Relaxed structures: Fe2Si

In Fe2Si, every Si atom was replaced by Sn or Pb. Each began in the structure of Fe2Si, and the atoms and the lattice relaxed within its symmetry.

Fe2Sn (P-3m1), spin-polarized, relaxed in PBEsol (VASP):
{"group": "P-3m1", "cell": {"a": 4.257, "c": 5.228}, "sites": [["Fe", "1a", 0, 0, 0], ["Fe", "1b", 0, 0, 0.5], ["Fe", "2d", "1/3", "2/3", 0.1792], ["Sn", "2d", "1/3", "2/3", 0.6943]]}

Fe2Sn (P-3m1), spin-polarized, relaxed in r2SCAN (VASP) (doubtful):
{"group": "P-3m1", "cell": {"a": 4.357, "c": 5.338}, "sites": [["Fe", "1a", 0, 0, 0], ["Fe", "1b", 0, 0, 0.5], ["Fe", "2d", "1/3", "2/3", 0.1912], ["Sn", "2d", "1/3", "2/3", 0.7036]]}

Fe2Pb (P-3m1), spin-polarized, unstable to distortion according to a learned potential, relaxed in r2SCAN (VASP):
{"group": "P-3m1", "cell": {"a": 4.496, "c": 5.591}, "sites": [["Fe", "1a", 0, 0, 0], ["Fe", "1b", 0, 0, 0.5], ["Fe", "2d", "1/3", "2/3", 0.1901], ["Pb", "2d", "1/3", "2/3", 0.7077]]}
